Relaxed structures: Mg2BeCd2Te5

The amount of As in Mg2BeCd2Te5 was varied, by putting it in place of one Te atom (site 2 of 5) in cells of 30 and 10 atoms. In each cell the atoms and the lattice relaxed.

As substituting for Te (site 2 of 5) in Mg2BeCd2Te5 (R3m), 6.67% As, spin-polarized, relaxed in PBE (VASP):
30
Lattice="-6.686 -3.8602 -0.0021 0.0056 -7.7301 -0.001 2.2329 1.2892 18.6793" pbc="T T T"
Te -4.455 -5.15 0.608
Te 0.004 -5.153 0.609
Te -2.228 -1.286 0.611
Cd 0.006 -5.154 3.444
Cd -4.455 -5.148 3.443
Cd -2.226 -1.285 3.448
Te -2.227 -6.439 4.609
Te -4.459 -2.575 4.61
Te 0.002 -2.579 4.61
Mg -2.224 -6.446 7.426
Mg -4.448 -2.568 7.427
Mg -0.002 -2.573 7.427
Te -4.455 -7.725 8.452
Te -2.226 -3.865 8.453
Te 0.001 0.001 8.451
Cd -4.265 -7.83 11.308
Cd -2.222 -3.649 11.309
Cd -0.185 -0.107 11.306
Te 0.004 -5.156 12.321
Te -4.458 -5.149 12.32
As -2.231 -1.288 12.435
Mg -2.221 -1.282 15.032
Mg -4.448 -5.146 15.127
Mg 0.012 -5.149 15.128
Te -2.219 -6.45 16.156
Te -4.44 -2.563 16.156
Te -0.003 -2.566 16.157
Be -2.22 -6.441 18.591
Be -4.45 -2.569 18.591
Be 0.003 -2.572 18.592

As substituting for Te (site 2 of 5) in Mg2BeCd2Te5 (R3m), 20% As, relaxed in PBE (VASP):
10
Lattice="2.1907 3.7944 0.0003 -4.3814 0 -0.0003 0.0009 -2.5291 18.7622" pbc="T T T"
Te 0 2.53 0.587
Cd 0 2.529 3.41
Te -2.191 1.265 4.653
Mg -2.19 1.265 7.487
Te 0.001 0 8.567
Cd 0.001 0.001 11.463
As -2.19 -1.264 12.438
Mg -2.19 -1.264 15.053
Te -2.19 1.265 16.209
Be -2.19 1.265 18.635
